Relaxed structures: Al2PSb

Hydrostatic pressure was applied to Al2PSb. The atoms and the lattice relaxed at each pressure.

Al2PSb (P4/mmm), at 1.5 GPa, relaxed in PBEsol (VASP):
{"group": "P4/mmm", "cell": {"a": 3.813, "c": 5.352}, "sites": [["Al", "1b", 0, 0, 0.5], ["Al", "1c", 0.5, 0.5, 0], ["P", "1d", 0.5, 0.5, 0.5], ["Sb", "1a", 0, 0, 0]]}

Al2PSb (P4/mmm), at 3 GPa, relaxed in PBEsol (VASP):
{"group": "P4/mmm", "cell": {"a": 3.792, "c": 5.32}, "sites": [["Al", "1b", 0, 0, 0.5], ["Al", "1c", 0.5, 0.5, 0], ["P", "1d", 0.5, 0.5, 0.5], ["Sb", "1a", 0, 0, 0]]}

Al2PSb (P4/mmm), at 6 GPa, relaxed in PBEsol (VASP):
{"group": "P4/mmm", "cell": {"a": 3.755, "c": 5.266}, "sites": [["Al", "1b", 0, 0, 0.5], ["Al", "1c", 0.5, 0.5, 0], ["P", "1d", 0.5, 0.5, 0.5], ["Sb", "1a", 0, 0, 0]]}
